Relaxed structures: SmCo2Ge2

Biaxial strain was applied to SmCo2Ge2 in the (001) plane. Positive strain is tensile. Indices refer to the conventional cell of the ordered crystal (I4/mmm). The atoms and the rest of the lattice relaxed, so that the only stress is the imposed one.

SmCo2Ge2 (I4/mmm), -0.8% biaxial strain in the (001) plane, spin-polarized, relaxed in PBEsol (VASP):
{"group": "I4/mmm", "cell": {"a": 3.902, "c": 10.34}, "sites": [["Co", "4d", 0, 0.5, 0.25], ["Ge", "4e", 0, 0, 0.3686], ["Sm", "2a", 0, 0, 0]]}

SmCo2Ge2 (I4/mmm), -1.6% biaxial strain in the (001) plane, spin-polarized, relaxed in PBEsol (VASP):
{"group": "I4/mmm", "cell": {"a": 3.871, "c": 10.429}, "sites": [["Co", "4d", 0, 0.5, 0.25], ["Ge", "4e", 0, 0, 0.3688], ["Sm", "2a", 0, 0, 0]]}

SmCo2Ge2 (I4/mmm), -2.4% biaxial strain in the (001) plane, spin-polarized, relaxed in PBEsol (VASP):
{"group": "I4/mmm", "cell": {"a": 3.84, "c": 10.528}, "sites": [["Co", "4d", 0, 0.5, 0.25], ["Ge", "4e", 0, 0, 0.369], ["Sm", "2a", 0, 0, 0]]}

SmCo2Ge2 (I4/mmm), -2.4% biaxial strain in the (001) plane, other dimensions held, spin-polarized, relaxed in PBEsol (VASP):
{"group": "I4/mmm", "cell": {"a": 3.84, "c": 10.254}, "sites": [["Co", "4d", 0, 0.5, 0.25], ["Ge", "4e", 0, 0, 0.3706], ["Sm", "2a", 0, 0, 0]]}
